Relaxed structures: RuCuAl12

Hydrostatic pressure was applied to RuCuAl12. The atoms and the lattice relaxed at each pressure.

RuCuAl12 (Amm2), relaxed in PBE (VASP):
{"group": "Amm2", "cell": {"a": 8.935, "b": 7.54, "c": 6.648}, "sites": [["Al", "4c", 0.1499, 0, 0.1434], ["Al", "4c", 0.3475, 0, 0.855], ["Al", "4d", 0, 0.1828, 0.7996], ["Al", "4e", 0.5, 0.1782, 0.1985], ["Al", "8f", 0.251, 0.1831, 0.498], ["Cu", "2a", 0, 0, 0.4782], ["Ru", "2b", 0.5, 0, 0.5367]]}

RuCuAl12 (Amm2), relaxed in r2SCAN (our DFT code):
{"group": "Amm2", "cell": {"a": 8.824, "b": 7.5, "c": 6.566}, "sites": [["Al", "4c", 0.15, 0, 0.1438], ["Al", "4c", 0.3472, 0, 0.8547], ["Al", "4d", 0, 0.1829, 0.7991], ["Al", "4e", 0.5, 0.1785, 0.1977], ["Al", "8f", 0.2503, 0.1828, 0.4995], ["Cu", "2a", 0, 0, 0.4765], ["Ru", "2b", 0.5, 0, 0.5352]]}

RuCuAl12 (Amm2), relaxed in LDA (SIESTA):
{"group": "Amm2", "cell": {"a": 8.869, "b": 7.44, "c": 6.498}, "sites": [["Al", "4c", 0.1487, 0, 0.1432], ["Al", "4c", 0.3492, 0, 0.8569], ["Al", "4d", 0, 0.1834, 0.7995], ["Al", "4e", 0.5, 0.1785, 0.1966], ["Al", "8f", 0.2507, 0.1829, 0.4986], ["Cu", "2a", 0, 0, 0.4777], ["Ru", "2b", 0.5, 0, 0.5355]]}

RuCuAl12 (Amm2), at 2.5 GPa, relaxed in PBEsol (our DFT code):
{"group": "Amm2", "cell": {"a": 8.736, "b": 7.461, "c": 6.552}, "sites": [["Al", "4c", 0.1509, 0, 0.1454], ["Al", "4c", 0.3462, 0, 0.854], ["Al", "4d", 0, 0.182, 0.799], ["Al", "4e", 0.5, 0.1782, 0.1975], ["Al", "8f", 0.2498, 0.183, 0.4991], ["Cu", "2a", 0, 0, 0.4769], ["Ru", "2b", 0.5, 0, 0.5349]]}

RuCuAl12 (Amm2), at 2.5 GPa, relaxed in PBE (VASP):
{"group": "Amm2", "cell": {"a": 8.816, "b": 7.5, "c": 6.604}, "sites": [["Al", "4c", 0.1507, 0, 0.1448], ["Al", "4c", 0.3464, 0, 0.8541], ["Al", "4d", 0, 0.1823, 0.7999], ["Al", "4e", 0.5, 0.178, 0.1974], ["Al", "8f", 0.2502, 0.1834, 0.4985], ["Cu", "2a", 0, 0, 0.4783], ["Ru", "2b", 0.5, 0, 0.5352]]}

RuCuAl12 (Amm2), at 2.5 GPa, relaxed in r2SCAN (our DFT code):
{"group": "Amm2", "cell": {"a": 8.736, "b": 7.459, "c": 6.52}, "sites": [["Al", "4c", 0.1506, 0, 0.1449], ["Al", "4c", 0.3465, 0, 0.8541], ["Al", "4d", 0, 0.1824, 0.7998], ["Al", "4e", 0.5, 0.1784, 0.1964], ["Al", "8f", 0.2498, 0.1831, 0.4998], ["Cu", "2a", 0, 0, 0.4769], ["Ru", "2b", 0.5, 0, 0.5338]]}

RuCuAl12 (Amm2), at 5 GPa, relaxed in PBEsol (our DFT code):
{"group": "Amm2", "cell": {"a": 8.662, "b": 7.421, "c": 6.503}, "sites": [["Al", "4c", 0.1513, 0, 0.1461], ["Al", "4c", 0.3457, 0, 0.8536], ["Al", "4d", 0, 0.1817, 0.7998], ["Al", "4e", 0.5, 0.1781, 0.1962], ["Al", "8f", 0.2494, 0.1832, 0.4995], ["Cu", "2a", 0, 0, 0.4772], ["Ru", "2b", 0.5, 0, 0.5335]]}

RuCuAl12 (Amm2), at 5 GPa, relaxed in PBE (VASP):
{"group": "Amm2", "cell": {"a": 8.74, "b": 7.455, "c": 6.551}, "sites": [["Al", "4c", 0.1511, 0, 0.1455], ["Al", "4c", 0.3459, 0, 0.8539], ["Al", "4d", 0, 0.1819, 0.8006], ["Al", "4e", 0.5, 0.1779, 0.196], ["Al", "8f", 0.2498, 0.1837, 0.499], ["Cu", "2a", 0, 0, 0.4784], ["Ru", "2b", 0.5, 0, 0.5338]]}

RuCuAl12 (Amm2), at 5 GPa, relaxed in r2SCAN (our DFT code):
{"group": "Amm2", "cell": {"a": 8.662, "b": 7.422, "c": 6.475}, "sites": [["Al", "4c", 0.1512, 0, 0.1458], ["Al", "4c", 0.3459, 0, 0.8537], ["Al", "4d", 0, 0.1821, 0.8004], ["Al", "4e", 0.5, 0.1783, 0.1951], ["Al", "8f", 0.2494, 0.1833, 0.5], ["Cu", "2a", 0, 0, 0.4772], ["Ru", "2b", 0.5, 0, 0.5325]]}

RuCuAl12 (Amm2), at 10 GPa, relaxed in PBEsol (our DFT code):
{"group": "Amm2", "cell": {"a": 8.537, "b": 7.348, "c": 6.415}, "sites": [["Al", "4c", 0.152, 0, 0.1474], ["Al", "4c", 0.3449, 0, 0.8532], ["Al", "4d", 0, 0.1813, 0.801], ["Al", "4e", 0.5, 0.1779, 0.1939], ["Al", "8f", 0.2488, 0.1837, 0.5], ["Cu", "2a", 0, 0, 0.4778], ["Ru", "2b", 0.5, 0, 0.5312]]}

RuCuAl12 (Amm2), at 10 GPa, relaxed in PBE (VASP):
{"group": "Amm2", "cell": {"a": 8.605, "b": 7.379, "c": 6.459}, "sites": [["Al", "4c", 0.1518, 0, 0.1469], ["Al", "4c", 0.3451, 0, 0.8533], ["Al", "4d", 0, 0.1814, 0.8018], ["Al", "4e", 0.5, 0.1777, 0.1936], ["Al", "8f", 0.249, 0.1841, 0.4996], ["Cu", "2a", 0, 0, 0.4789], ["Ru", "2b", 0.5, 0, 0.5314]]}

RuCuAl12 (Amm2), at 10 GPa, relaxed in r2SCAN (our DFT code):
{"group": "Amm2", "cell": {"a": 8.534, "b": 7.353, "c": 6.396}, "sites": [["Al", "4c", 0.1521, 0, 0.1474], ["Al", "4c", 0.3449, 0, 0.8529], ["Al", "4d", 0, 0.1816, 0.8016], ["Al", "4e", 0.5, 0.1781, 0.193], ["Al", "8f", 0.2487, 0.1837, 0.5005], ["Cu", "2a", 0, 0, 0.4778], ["Ru", "2b", 0.5, 0, 0.5302]]}

RuCuAl12 (Amm2), at 10 GPa, relaxed in LDA (SIESTA):
{"group": "Amm2", "cell": {"a": 8.502, "b": 7.296, "c": 6.36}, "sites": [["Al", "4c", 0.1513, 0, 0.1472], ["Al", "4c", 0.3457, 0, 0.8541], ["Al", "4d", 0, 0.1817, 0.801], ["Al", "4e", 0.5, 0.1779, 0.1929], ["Al", "8f", 0.2485, 0.184, 0.5], ["Cu", "2a", 0, 0, 0.4786], ["Ru", "2b", 0.5, 0, 0.5308]]}
